Relaxed structures: Ti2MoNi

In Ti2MoNi, a fraction x of the Ni atoms was replaced by Co. Every composition used one cell of 8 atoms with 2 of these sites, and the atoms and the lattice relaxed.

Ti2MoNi (P4/mmm), relaxed in rev-vdW-DF2 (VASP):
{"group": "P4/mmm", "cell": {"a": 3.108, "c": 5.999}, "sites": [["Mo", "1c", 0.5, 0.5, 0], ["Ni", "1d", 0.5, 0.5, 0.5], ["Ti", "2g", 0, 0, 0.2519]]}

Ti2MoNi (P4/mmm), relaxed in MS-PBEl (VASP):
{"group": "P4/mmm", "cell": {"a": 3.116, "c": 6.026}, "sites": [["Mo", "1c", 0.5, 0.5, 0], ["Ni", "1d", 0.5, 0.5, 0.5], ["Ti", "2g", 0, 0, 0.253]]}

Ti4Mo2CoNi (I4/mmm), relaxed in PBEsol (our DFT code):
{"group": "I4/mmm", "cell": {"a": 4.334, "c": 12.021}, "sites": [["Co", "2b", 0, 0, 0.5], ["Mo", "4e", 0, 0, 0.2506], ["Ni", "2a", 0, 0, 0], ["Ti", "8g", 0, 0.5, 0.122]]}

Ti4Mo2CoNi (I4/mmm), relaxed in rev-vdW-DF2 (VASP):
{"group": "I4/mmm", "cell": {"a": 4.358, "c": 12.089}, "sites": [["Co", "2b", 0, 0, 0.5], ["Mo", "4e", 0, 0, 0.2505], ["Ni", "2a", 0, 0, 0], ["Ti", "8g", 0, 0.5, 0.1221]]}

Ti4Mo2CoNi (I4/mmm), relaxed in MS-PBEl (VASP):
{"group": "I4/mmm", "cell": {"a": 4.368, "c": 12.161}, "sites": [["Co", "2b", 0, 0, 0.5], ["Mo", "4e", 0, 0, 0.2501], ["Ni", "2a", 0, 0, 0], ["Ti", "8g", 0, 0.5, 0.1218]]}

Ti2MoCo (P4/mmm), spin-polarized, relaxed in r2SCAN (our DFT code):
{"group": "P4/mmm", "cell": {"a": 3.077, "c": 6.136}, "sites": [["Co", "1d", 0.5, 0.5, 0.5], ["Mo", "1c", 0.5, 0.5, 0], ["Ti", "2g", 0, 0, 0.2578]]}

Ti2MoCo (P4/mmm), spin-polarized, relaxed in rev-vdW-DF2 (VASP):
{"group": "P4/mmm", "cell": {"a": 3.059, "c": 6.084}, "sites": [["Co", "1d", 0.5, 0.5, 0.5], ["Mo", "1c", 0.5, 0.5, 0], ["Ti", "2g", 0, 0, 0.2588]]}

Ti2MoCo (P4/mmm), spin-polarized, relaxed in MS-PBEl (VASP):
{"group": "P4/mmm", "cell": {"a": 3.08, "c": 6.14}, "sites": [["Co", "1d", 0.5, 0.5, 0.5], ["Mo", "1c", 0.5, 0.5, 0], ["Ti", "2g", 0, 0, 0.2586]]}
